Relaxed structures: Ta2W3CN4

Biaxial strain was applied to Ta2W3CN4 in the (11-20) plane. Positive strain is tensile. Indices refer to the conventional cell of the ordered crystal (P-6m2). The atoms and the rest of the lattice relaxed, so that the only stress is the imposed one.

Ta2W3CN4 (P-6m2), -2% biaxial strain in the (11-20) plane, relaxed in r2SCAN (VASP):
{"group": "Amm2", "cell": {"a": 14.095, "b": 2.961, "c": 4.955}, "sites": [["C", "2a", 0, 0, 0.6642], ["N", "4c", 0.2083, 0, 0.6661], ["N", "4c", 0.4013, 0, 0.6661], ["Ta", "4c", 0.1001, 0, 0.0012], ["W", "2b", 0.5, 0, 0.0007], ["W", "4c", 0.3028, 0, 0.0009]]}

Ta2W3CN4 (P-6m2), -2% biaxial strain in the (11-20) plane, relaxed in PBEsol (VASP):
{"group": "Amm2", "cell": {"a": 14.015, "b": 2.947, "c": 4.929}, "sites": [["C", "2a", 0, 0, 0.6643], ["N", "4c", 0.2073, 0, 0.666], ["N", "4c", 0.4007, 0, 0.6655], ["Ta", "4c", 0.1005, 0, 0.0019], ["W", "2b", 0.5, 0, 0.0006], ["W", "4c", 0.3026, 0, 0.0009]]}

Ta2W3CN4 (P-6m2), -1% biaxial strain in the (11-20) plane, relaxed in r2SCAN (VASP):
{"group": "Amm2", "cell": {"a": 14.238, "b": 2.939, "c": 5.006}, "sites": [["C", "2a", 0, 0, 0.6656], ["N", "4c", 0.2086, 0, 0.6666], ["N", "4c", 0.4011, 0, 0.6663], ["Ta", "4c", 0.0999, 0, 0.0005], ["W", "2b", 0.5, 0, 0], ["W", "4c", 0.3026, 0, 0.0004]]}

Ta2W3CN4 (P-6m2), -1% biaxial strain in the (11-20) plane, relaxed in PBEsol (VASP):
{"group": "Amm2", "cell": {"a": 14.158, "b": 2.924, "c": 4.979}, "sites": [["C", "2a", 0, 0, 0.6651], ["N", "4c", 0.2075, 0, 0.6664], ["N", "4c", 0.4006, 0, 0.6664], ["Ta", "4c", 0.1003, 0, 0.0008], ["W", "2b", 0.5, 0, 0.0002], ["W", "4c", 0.3024, 0, 0.0004]]}

Ta2W3CN4 (P-6m2), +1% biaxial strain in the (11-20) plane, relaxed in r2SCAN (VASP):
{"group": "Amm2", "cell": {"a": 14.526, "b": 2.903, "c": 5.107}, "sites": [["C", "2a", 0, 0, 0.3327], ["N", "4c", 0.2095, 0, 0.3336], ["N", "4c", 0.401, 0, 0.3332], ["Ta", "4c", 0.0995, 0, 0], ["W", "2b", 0.5, 0, 0.9995], ["W", "4c", 0.3026, 0, 0.0004]]}

Ta2W3CN4 (P-6m2), +1% biaxial strain in the (11-20) plane, relaxed in PBEsol (VASP):
{"group": "Amm2", "cell": {"a": 14.444, "b": 2.886, "c": 5.08}, "sites": [["C", "2a", 0, 0, 0.3325], ["N", "4c", 0.2082, 0, 0.3334], ["N", "4c", 0.4004, 0, 0.3331], ["Ta", "4c", 0.1001, 0, 0.0004], ["W", "2b", 0.5, 0, 0.9996], ["W", "4c", 0.3024, 0, 0.0004]]}

Ta2W3CN4 (P-6m2), +2% biaxial strain in the (11-20) plane, relaxed in r2SCAN (VASP):
{"group": "Amm2", "cell": {"a": 14.67, "b": 2.887, "c": 5.157}, "sites": [["C", "2a", 0, 0, 0.3319], ["N", "4c", 0.2099, 0, 0.3339], ["N", "4c", 0.4009, 0, 0.3335], ["Ta", "4c", 0.0992, 0, 0.9996], ["W", "2b", 0.5, 0, 0.9991], ["W", "4c", 0.3025, 0, 0.0008]]}

Ta2W3CN4 (P-6m2), +2% biaxial strain in the (11-20) plane, relaxed in PBEsol (VASP):
{"group": "Amm2", "cell": {"a": 14.587, "b": 2.87, "c": 5.13}, "sites": [["C", "2a", 0, 0, 0.332], ["N", "4c", 0.2085, 0, 0.3338], ["N", "4c", 0.4001, 0, 0.333], ["Ta", "4c", 0.0998, 0, 0.0005], ["W", "2b", 0.5, 0, 0.9986], ["W", "4c", 0.3023, 0, 0.0007]]}

Ta2W3CN4 (P-6m2), +2% biaxial strain in the (11-20) plane, other dimensions held, relaxed in r2SCAN (VASP):
{"group": "Amm2", "cell": {"a": 14.67, "b": 2.919, "c": 5.157}, "sites": [["C", "2a", 0, 0, 0.3323], ["N", "4c", 0.2103, 0, 0.3338], ["N", "4c", 0.4012, 0, 0.3336], ["Ta", "4c", 0.0992, 0, 0.9996], ["W", "2b", 0.5, 0, 0.9995], ["W", "4c", 0.3027, 0, 0.0005]]}

Ta2W3CN4 (P-6m2), +2% biaxial strain in the (11-20) plane, other dimensions held, relaxed in PBEsol (VASP):
{"group": "Amm2", "cell": {"a": 14.587, "b": 2.904, "c": 5.13}, "sites": [["C", "2a", 0, 0, 0.3325], ["N", "4c", 0.2089, 0, 0.3337], ["N", "4c", 0.4005, 0, 0.3332], ["Ta", "4c", 0.0999, 0, 0.0002], ["W", "2b", 0.5, 0, 0.9991], ["W", "4c", 0.3025, 0, 0.0005]]}
